Crystal record: Ge6SSe3Te2 (P3m1)

The starting structure is that of GeSe (Fm-3m), with 1/6 of the Se replaced by S and 1/3 of the Se replaced by Te in one ordered arrangement.

Structure relaxed by HSE06 in the program VASP. Relaxed separately: r2SCAN (VASP) and the machine-learned potential PET-MAD-S 1.6.

Computing times, on virtual CPUs of a shared AMD EPYC server
Method | k-points | One run
HSE06 (VASP) | 4×4×1 | not given
r2SCAN (VASP) | 8×8×2 | not given
GLLB-SC (GPAW) | 8×8×2 | 2.5 min on 2 CPUs
Hartree-Fock (VASP) | 5×5×1 | not given
PET-MAD-S 1.6 | n/a | under 1 s on 1 CPU
One run is the wall time to compute the 12-atom cell from scratch, at fixed geometry with those k-points, plus any analysis of its bands, orbitals and charges, which differs between methods. Semilocal runs correct the energies, forces and stresses of HSE06 (VASP) for a coarse k-mesh, and a single run's time leaves them out.

Spin-orbit coupling is left out of the properties listed below, though the crystal holds Te. The formation energy's elemental references include the S8 molecule. The HSE06 k-mesh is coarse, which can put its gap about 0.05 eV off.

The crystal is trigonal (P3m1). Its primitive cell in POSCAR format:
Ge6SSe3Te2
1.0
-1.9939 -3.4535 0
3.9877 0 0
0 0 21.0175
S Ge Se Te
1 6 3 2
Direct
0 0 0.7649
0 0 0.9818
0.6667 0.3333 0.82
0.3333 0.6667 0.6681
0 0 0.4872
0.6667 0.3333 0.3254
0.3333 0.6667 0.1621
0.3333 0.6667 0.9199
0.3333 0.6667 0.4252
0 0 0.2629
0.6667 0.3333 0.5942
0.6667 0.3333 0.0884

Property | HSE06 | r2SCAN | PET-MAD-S 1.6
Band gap (eV) | 0.71 | 0.55 | n/a
Formation energy (eV/atom) | −0.112 | −0.108 | −0.109
Volume per atom (Å³) | 24.12 | 24.55 | 24.65
Bulk modulus (GPa) | n/a | n/a | 32

In HSE06 the conduction edge is mainly Ge p. Hartree-Fock typically makes a semiconductor's gap 5.9 eV too wide. Hartree-Fock in the program VASP disagrees on the band gap, giving 4.31 eV. PBEsol in the program GPAW disagrees on the band gap, giving 0.31 eV.

At 0 K, PET-MAD-S 1.6 finds no imaginary vibration in a supercell of 48 atoms.